Relaxed structures: SrAuO2

In SrAuO2, every O atom was replaced by S or Se. Each began in the structure of SrAuO2, and the atoms and the lattice relaxed within its symmetry.

SrAuO2 (R-3m), relaxed in LDA (Quantum ESPRESSO):
{"group": "R-3m", "cell": {"a": 3.819, "c": 17.769}, "sites": [["Au", "3b", 0, 0, 0.5], ["O", "6c", 0, 0, 0.393], ["Sr", "3a", 0, 0, 0]]}

SrAuO2 (R-3m), relaxed in r2SCAN+rVV10 (VASP):
{"group": "R-3m", "cell": {"a": 3.887, "c": 18.032}, "sites": [["Au", "3b", 0, 0, 0.5], ["O", "6c", 0, 0, 0.3938], ["Sr", "3a", 0, 0, 0]]}

SrAuO2 (R-3m), relaxed in r2SCAN-L (VASP):
{"group": "R-3m", "cell": {"a": 3.923, "c": 18.077}, "sites": [["Au", "3b", 0, 0, 0.5], ["O", "6c", 0, 0, 0.393], ["Sr", "3a", 0, 0, 0]]}

SrAuS2 (R-3m), unstable to distortion according to a learned potential, relaxed in PBEsol (our DFT code) (doubtful: the cell's symmetry or starting geometry may have kept it from a lower structure):
{"group": "R-3m", "cell": {"a": 4.696, "c": 20.384}, "sites": [["Au", "3b", 0, 0, 0.5], ["S", "6c", 0, 0, 0.3909], ["Sr", "3a", 0, 0, 0]]}

SrAuS2 (R-3m), unstable to distortion according to a learned potential, relaxed in LDA (Quantum ESPRESSO) (doubtful: the cell's symmetry or starting geometry may have kept it from a lower structure):
{"group": "R-3m", "cell": {"a": 4.618, "c": 20.254}, "sites": [["Au", "3b", 0, 0, 0.5], ["S", "6c", 0, 0, 0.3908], ["Sr", "3a", 0, 0, 0]]}

SrAuS2 (R-3m), unstable to distortion according to a learned potential, relaxed in HSE06 (our DFT code) (doubtful: the cell's symmetry or starting geometry may have kept it from a lower structure):
{"group": "R-3m", "cell": {"a": 4.712, "c": 20.942}, "sites": [["Au", "3b", 0, 0, 0.5], ["S", "6c", 0, 0, 0.3934], ["Sr", "3a", 0, 0, 0]]}

SrAuSe2 (C2/m), unstable to distortion according to a learned potential, relaxed in r2SCAN (our DFT code) (doubtful: the cells may differ in a second way, such as a distortion that only some of them made, so their differences needn't come from the stated change):
{"group": "C2/m", "cell": {"a": 7.078, "b": 4.659, "c": 6.757, "beta": 100.62}, "sites": [["Au", "2c", 0, 0, 0.5], ["Se", "4i", 0.1845, 0.5, 0.2729], ["Sr", "2a", 0, 0, 0]]}

SrAuSe2 (C2/m), unstable to distortion according to a learned potential, relaxed in PBEsol (our DFT code) (doubtful: the cells may differ in a second way, such as a distortion that only some of them made, so their differences needn't come from the stated change):
{"group": "C2/m", "cell": {"a": 6.893, "b": 4.461, "c": 6.674, "beta": 97.47}, "sites": [["Au", "2c", 0, 0, 0.5], ["Se", "4i", 0.1746, 0.5, 0.2858], ["Sr", "2a", 0, 0, 0]]}

SrAuSe2 (C2/m), unstable to distortion according to a learned potential, relaxed in LDA (Quantum ESPRESSO) (doubtful: the cells may differ in a second way, such as a distortion that only some of them made, so their differences needn't come from the stated change):
{"group": "C2/m", "cell": {"a": 6.826, "b": 4.351, "c": 6.608, "beta": 96.41}, "sites": [["Au", "2c", 0, 0, 0.5], ["Se", "4i", 0.1731, 0.5, 0.2874], ["Sr", "2a", 0, 0, 0]]}

SrAuSe2 (C2/m), unstable to distortion according to a learned potential, relaxed in r2SCAN+rVV10 (VASP) (doubtful: the cells may differ in a second way, such as a distortion that only some of them made, so their differences needn't come from the stated change):
{"group": "C2/m", "cell": {"a": 6.975, "b": 4.585, "c": 6.734, "beta": 99.29}, "sites": [["Au", "2c", 0, 0, 0.5], ["Se", "4i", 0.1794, 0.5, 0.278], ["Sr", "2a", 0, 0, 0]]}

SrAuSe2 (C2/m), unstable to distortion according to a learned potential, relaxed in r2SCAN-L (VASP) (doubtful: the cells may differ in a second way, such as a distortion that only some of them made, so their differences needn't come from the stated change):
{"group": "C2/m", "cell": {"a": 7.144, "b": 4.692, "c": 6.772, "beta": 101.1}, "sites": [["Au", "2c", 0, 0, 0.5], ["Se", "4i", 0.186, 0.5, 0.2673], ["Sr", "2a", 0, 0, 0]]}

SrAuSe2 (C2/m), unstable to distortion according to a learned potential, relaxed in HSE06 (our DFT code) (doubtful: the cells may differ in a second way, such as a distortion that only some of them made, so their differences needn't come from the stated change):
{"group": "C2/m", "cell": {"a": 6.992, "b": 4.578, "c": 6.789, "beta": 99.18}, "sites": [["Au", "2c", 0, 0, 0.5], ["Se", "4i", 0.1799, 0.5, 0.2798], ["Sr", "2a", 0, 0, 0]]}
